Crystal record: CsRbCa2Cl6 (P4/mmm)

This crystal was modelled from CsRbPb2I6 (P4/mmm; itself made from CsPbI3 by substitution) by replacing I by Cl, then replacing Pb by Ca.

Method
PBEsol: plane-wave DFT (GPAW), gave the structure
HSE06@PBE: hybrid DFT (GPAW), at the PBEsol geometry
PET-OMat-S: machine-learned potential, relaxed for itself

Computing times, on virtual CPUs of a shared server
Method | k-points | One run
PBEsol (GPAW) | 4×4×2 | 2.1 min on 2 CPUs
HSE06@PBE (GPAW) | 3×3×1 | 59 s on 2 CPUs
PET-OMat-S | n/a | under 1 s on 1 CPU
One run is the wall time to compute the 10-atom cell from scratch, at fixed geometry with those k-points, plus any analysis of its bands, orbitals and charges, which differs between methods.

A machine-learned potential finds that this structure, once disturbed, distorts and gains at least 6 meV per atom. The HSE06@PBE k-mesh misses a band edge, which was reached by a step of 0.09 eV along the PBEsol bands.

Structure
The crystal is tetragonal (P4/mmm). Its primitive cell in POSCAR format:
CsRbCa2Cl6
1.0
5.3381 0 0
0 5.3381 0
0 0 10.6749
Rb Cl Cs Ca
1 6 1 2
Direct
0.5 0.5 0
0 0.5 0.753
0.5 0 0.753
0 0 0
0 0.5 0.247
0.5 0 0.247
0 0 0.5
0.5 0.5 0.5
0 0 0.7508
0 0 0.2492

Ca has 6 Cl at 2.66 to 2.68 Å.

Stability
At 0 K, PET-OMat-S finds it unstable, with imaginary vibration in a supercell of 40 atoms (down to 39i cm⁻¹).

Properties
Property | Method and value
Band gap (eV) | PBEsol gives 5.14, HSE06@PBE gives 6.59
Formation energy (eV/atom) | PBEsol gives −2.329, PET-OMat-S gives −2.436
Volume per atom (Å³) | PBEsol gives 30.42, PET-OMat-S gives 32.32
Bulk modulus (GPa) | PET-OMat-S gives 24
Harmonic-mean electron mass (m_e) | PBEsol gives 0.404

In PBEsol the gap is indirect; the valence edge is mainly Cl p; the conduction edge is mainly Cl s and Rb s.